Relaxed structures: W3MoS8

Biaxial strain was applied to W3MoS8 in the (010) plane. Positive strain is tensile. Indices refer to the conventional cell of the ordered crystal (Pmm2). On the hexagonal axes of the simpler crystal in which Mo and W aren't told apart, (010) is of the type {0001}. The atoms and the rest of the lattice relaxed, so that the only stress is the imposed one.

W3MoS8 (Pmm2), relaxed in LDA (SIESTA):
{"group": "Pmm2", "cell": {"a": 3.131, "b": 11.986, "c": 5.423}, "sites": [["Mo", "1a", 0, 0, 0.6684], ["S", "2g", 0, 0.1306, 0.3339], ["S", "2g", 0, 0.369, 0.6659], ["S", "2h", 0.5, 0.1308, 0.8344], ["S", "2h", 0.5, 0.369, 0.1658], ["W", "1b", 0, 0.5, 0.3325], ["W", "1c", 0.5, 0, 0.1665], ["W", "1d", 0.5, 0.5, 0.8325]]}

W3MoS8 (Pmm2), -1.2% biaxial strain in the (010) plane, relaxed in PBE+D3(BJ) (GPAW):
{"group": "Pmm2", "cell": {"a": 3.114, "b": 12.161, "c": 5.394}, "sites": [["Mo", "1a", 0, 0, 0.6675], ["S", "2g", 0, 0.1302, 0.3336], ["S", "2g", 0, 0.3693, 0.6666], ["S", "2h", 0.5, 0.1302, 0.8332], ["S", "2h", 0.5, 0.3693, 0.1666], ["W", "1b", 0, 0.5, 0.3333], ["W", "1c", 0.5, 0, 0.1658], ["W", "1d", 0.5, 0.5, 0.8333]]}

W3MoS8 (Pmm2), -1.2% biaxial strain in the (010) plane, relaxed in LDA (SIESTA):
{"group": "Pmm2", "cell": {"a": 3.094, "b": 12.044, "c": 5.358}, "sites": [["Mo", "1a", 0, 0, 0.6675], ["S", "2g", 0, 0.1311, 0.3333], ["S", "2g", 0, 0.3684, 0.6667], ["S", "2h", 0.5, 0.1313, 0.8334], ["S", "2h", 0.5, 0.3684, 0.1666], ["W", "1b", 0, 0.5, 0.3333], ["W", "1c", 0.5, 0, 0.1657], ["W", "1d", 0.5, 0.5, 0.8333]]}

W3MoS8 (Pmm2), -2.4% biaxial strain in the (010) plane, relaxed in PBE+D3(BJ) (GPAW):
{"group": "Pmm2", "cell": {"a": 3.076, "b": 12.209, "c": 5.329}, "sites": [["Mo", "1a", 0, 0, 0.6675], ["S", "2g", 0, 0.1308, 0.3338], ["S", "2g", 0, 0.3686, 0.6666], ["S", "2h", 0.5, 0.1308, 0.833], ["S", "2h", 0.5, 0.3686, 0.1666], ["W", "1b", 0, 0.5, 0.3333], ["W", "1c", 0.5, 0, 0.1659], ["W", "1d", 0.5, 0.5, 0.8333]]}

W3MoS8 (Pmm2), -2.4% biaxial strain in the (010) plane, relaxed in LDA (SIESTA):
{"group": "Pmm2", "cell": {"a": 3.056, "b": 12.103, "c": 5.293}, "sites": [["Mo", "1a", 0, 0, 0.6671], ["S", "2g", 0, 0.1317, 0.3331], ["S", "2g", 0, 0.3679, 0.6671], ["S", "2h", 0.5, 0.1318, 0.8329], ["S", "2h", 0.5, 0.3679, 0.167], ["W", "1b", 0, 0.5, 0.3338], ["W", "1c", 0.5, 0, 0.1654], ["W", "1d", 0.5, 0.5, 0.8337]]}

W3MoS8 (Pmm2), -3.6% biaxial strain in the (010) plane, relaxed in PBE+D3(BJ) (GPAW):
{"group": "Pmm2", "cell": {"a": 3.038, "b": 12.262, "c": 5.263}, "sites": [["Mo", "1a", 0, 0, 0.6674], ["S", "2g", 0, 0.1315, 0.3339], ["S", "2g", 0, 0.368, 0.6666], ["S", "2h", 0.5, 0.1314, 0.8329], ["S", "2h", 0.5, 0.368, 0.1666], ["W", "1b", 0, 0.5, 0.3333], ["W", "1c", 0.5, 0, 0.1659], ["W", "1d", 0.5, 0.5, 0.8333]]}

W3MoS8 (Pmm2), -3.6% biaxial strain in the (010) plane, relaxed in LDA (SIESTA):
{"group": "Pmm2", "cell": {"a": 3.019, "b": 12.165, "c": 5.228}, "sites": [["Mo", "1a", 0, 0, 0.6676], ["S", "2g", 0, 0.1322, 0.3339], ["S", "2g", 0, 0.3673, 0.6664], ["S", "2h", 0.5, 0.1323, 0.8333], ["S", "2h", 0.5, 0.3673, 0.1664], ["W", "1b", 0, 0.5, 0.3331], ["W", "1c", 0.5, 0, 0.1661], ["W", "1d", 0.5, 0.5, 0.8331]]}

W3MoS8 (Pmm2), -3.6% biaxial strain in the (010) plane, other dimensions held, relaxed in PBE+D3(BJ) (GPAW):
{"group": "Pmm2", "cell": {"a": 3.038, "b": 12.11, "c": 5.263}, "sites": [["Mo", "1a", 0, 0, 0.6674], ["S", "2g", 0, 0.1329, 0.3339], ["S", "2g", 0, 0.3665, 0.6667], ["S", "2h", 0.5, 0.1329, 0.8328], ["S", "2h", 0.5, 0.3665, 0.1666], ["W", "1b", 0, 0.5, 0.3333], ["W", "1c", 0.5, 0, 0.1659], ["W", "1d", 0.5, 0.5, 0.8333]]}

W3MoS8 (Pmm2), -3.6% biaxial strain in the (010) plane, other dimensions held, relaxed in LDA (SIESTA):
{"group": "Pmm2", "cell": {"a": 3.019, "b": 11.984, "c": 5.228}, "sites": [["Mo", "1a", 0, 0, 0.6675], ["S", "2g", 0, 0.134, 0.3337], ["S", "2g", 0, 0.3655, 0.6666], ["S", "2h", 0.5, 0.1341, 0.8332], ["S", "2h", 0.5, 0.3655, 0.1666], ["W", "1b", 0, 0.5, 0.3333], ["W", "1c", 0.5, 0, 0.166], ["W", "1d", 0.5, 0.5, 0.8332]]}
